Relaxed structures: BP

The crystal structure of BP was changed from zinc blende to wurtzite, NiAs type, WC type or rocksalt. The composition was held, and the atoms and the lattice relaxed within each structure's symmetry.

BP (P63/mmc), unstable to distortion according to a learned potential, relaxed in r2SCAN (VASP):
{"group": "P6_3/mmc", "cell": {"a": 3.06, "c": 5.076}, "sites": [["B", "2a", 0, 0, 0], ["P", "2c", "1/3", "2/3", 0.25]]}

BP (P63/mmc), unstable to distortion according to a learned potential, relaxed in WC (GPAW):
{"group": "P6_3/mmc", "cell": {"a": 3.042, "c": 5.083}, "sites": [["B", "2a", 0, 0, 0], ["P", "2c", "1/3", "2/3", 0.25]]}

BP (P-6m2), unstable to distortion according to a learned potential, relaxed in WC (GPAW):
{"group": "P-6m2", "cell": {"a": 2.991, "c": 2.654}, "sites": [["B", "1a", 0, 0, 0], ["P", "1d", "1/3", "2/3", 0.5]]}

BP (Fm-3m), relaxed in WC (GPAW):
{"group": "Fm-3m", "cell": {"a": 4.301}, "sites": [["B", "4a", 0, 0, 0], ["P", "4b", 0, 0, 0.5]]}
